Relaxed structures: BaNiZn

In BaNiZn, every Zn atom was replaced by Cu, Ga or In. Each began in the structure of BaNiZn, and the atoms and the lattice relaxed within its symmetry.

BaNiZn (P-6m2), relaxed in PBEsol (our DFT code):
{"group": "P-6m2", "cell": {"a": 4.229, "c": 4.563}, "sites": [["Ba", "1e", "2/3", "1/3", 0], ["Ni", "1b", 0, 0, 0.5], ["Zn", "1d", "1/3", "2/3", 0.5]]}

BaNiZn (P-6m2), relaxed in SG4 (VASP):
{"group": "P-6m2", "cell": {"a": 4.242, "c": 4.557}, "sites": [["Ba", "1e", "2/3", "1/3", 0], ["Ni", "1b", 0, 0, 0.5], ["Zn", "1d", "1/3", "2/3", 0.5]]}

BaNiZn (P-6m2), relaxed in LDA (Quantum ESPRESSO):
{"group": "P-6m2", "cell": {"a": 4.165, "c": 4.517}, "sites": [["Ba", "1e", "2/3", "1/3", 0], ["Ni", "1b", 0, 0, 0.5], ["Zn", "1d", "1/3", "2/3", 0.5]]}

BaNiZn (P-6m2), relaxed in r2SCAN+rVV10 (our DFT code):
{"group": "P-6m2", "cell": {"a": 4.248, "c": 4.638}, "sites": [["Ba", "1e", "2/3", "1/3", 0], ["Ni", "1b", 0, 0, 0.5], ["Zn", "1d", "1/3", "2/3", 0.5]]}

BaNiCu (P-6m2), relaxed in PBEsol (our DFT code):
{"group": "P-6m2", "cell": {"a": 4.141, "c": 4.454}, "sites": [["Ba", "1e", "2/3", "1/3", 0], ["Cu", "1d", "1/3", "2/3", 0.5], ["Ni", "1b", 0, 0, 0.5]]}

BaNiCu (P-6m2), relaxed in SG4 (VASP):
{"group": "P-6m2", "cell": {"a": 4.153, "c": 4.444}, "sites": [["Ba", "1e", "2/3", "1/3", 0], ["Cu", "1d", "1/3", "2/3", 0.5], ["Ni", "1b", 0, 0, 0.5]]}

BaNiCu (P-6m2), relaxed in LDA (Quantum ESPRESSO):
{"group": "P-6m2", "cell": {"a": 4.082, "c": 4.405}, "sites": [["Ba", "1e", "2/3", "1/3", 0], ["Cu", "1d", "1/3", "2/3", 0.5], ["Ni", "1b", 0, 0, 0.5]]}

BaNiCu (P-6m2), relaxed in r2SCAN+rVV10 (our DFT code):
{"group": "P-6m2", "cell": {"a": 4.157, "c": 4.521}, "sites": [["Ba", "1e", "2/3", "1/3", 0], ["Cu", "1d", "1/3", "2/3", 0.5], ["Ni", "1b", 0, 0, 0.5]]}

BaNiGa (P-6m2), relaxed in r2SCAN (our DFT code):
{"group": "P-6m2", "cell": {"a": 4.18, "c": 5.004}, "sites": [["Ba", "1e", "2/3", "1/3", 0], ["Ga", "1d", "1/3", "2/3", 0.5], ["Ni", "1b", 0, 0, 0.5]]}

BaNiGa (P-6m2), relaxed in PBEsol (our DFT code):
{"group": "P-6m2", "cell": {"a": 4.17, "c": 4.8}, "sites": [["Ba", "1e", "2/3", "1/3", 0], ["Ga", "1d", "1/3", "2/3", 0.5], ["Ni", "1b", 0, 0, 0.5]]}

BaNiGa (P-6m2), relaxed in LDA (Quantum ESPRESSO):
{"group": "P-6m2", "cell": {"a": 4.112, "c": 4.758}, "sites": [["Ba", "1e", "2/3", "1/3", 0], ["Ga", "1d", "1/3", "2/3", 0.5], ["Ni", "1b", 0, 0, 0.5]]}

BaNiGa (P-6m2), relaxed in r2SCAN+rVV10 (our DFT code):
{"group": "P-6m2", "cell": {"a": 4.163, "c": 4.954}, "sites": [["Ba", "1e", "2/3", "1/3", 0], ["Ga", "1d", "1/3", "2/3", 0.5], ["Ni", "1b", 0, 0, 0.5]]}

BaNiIn (P-6m2), relaxed in PBEsol (our DFT code):
{"group": "P-6m2", "cell": {"a": 4.475, "c": 4.728}, "sites": [["Ba", "1e", "2/3", "1/3", 0], ["In", "1d", "1/3", "2/3", 0.5], ["Ni", "1b", 0, 0, 0.5]]}

BaNiIn (P-6m2), relaxed in LDA (Quantum ESPRESSO):
{"group": "P-6m2", "cell": {"a": 4.409, "c": 4.675}, "sites": [["Ba", "1e", "2/3", "1/3", 0], ["In", "1d", "1/3", "2/3", 0.5], ["Ni", "1b", 0, 0, 0.5]]}

BaNiIn (P-6m2), relaxed in r2SCAN+rVV10 (our DFT code):
{"group": "P-6m2", "cell": {"a": 4.475, "c": 4.884}, "sites": [["Ba", "1e", "2/3", "1/3", 0], ["In", "1d", "1/3", "2/3", 0.5], ["Ni", "1b", 0, 0, 0.5]]}

BaNiCu (P-6m2), held on the lattice of BaNiZn, spin-polarized, relaxed in r2SCAN (our DFT code):
{"group": "P-6m2", "cell": {"a": 4.272, "c": 4.677}, "sites": [["Ba", "1e", "2/3", "1/3", 0], ["Cu", "1d", "1/3", "2/3", 0.5], ["Ni", "1b", 0, 0, 0.5]]}

BaNiCu (P-6m2), held on the lattice of BaNiZn, spin-polarized, relaxed in PBEsol (our DFT code):
{"group": "P-6m2", "cell": {"a": 4.229, "c": 4.563}, "sites": [["Ba", "1e", "2/3", "1/3", 0], ["Cu", "1d", "1/3", "2/3", 0.5], ["Ni", "1b", 0, 0, 0.5]]}

BaNiCu (P-6m2), held on the lattice of BaNiZn, spin-polarized, relaxed in LDA (Quantum ESPRESSO):
{"group": "P-6m2", "cell": {"a": 4.165, "c": 4.516}, "sites": [["Ba", "1e", "2/3", "1/3", 0], ["Cu", "1d", "1/3", "2/3", 0.5], ["Ni", "1b", 0, 0, 0.5]]}

BaNiCu (P-6m2), held on the lattice of BaNiZn, spin-polarized, relaxed in r2SCAN+rVV10 (our DFT code):
{"group": "P-6m2", "cell": {"a": 4.248, "c": 4.638}, "sites": [["Ba", "1e", "2/3", "1/3", 0], ["Cu", "1d", "1/3", "2/3", 0.5], ["Ni", "1b", 0, 0, 0.5]]}
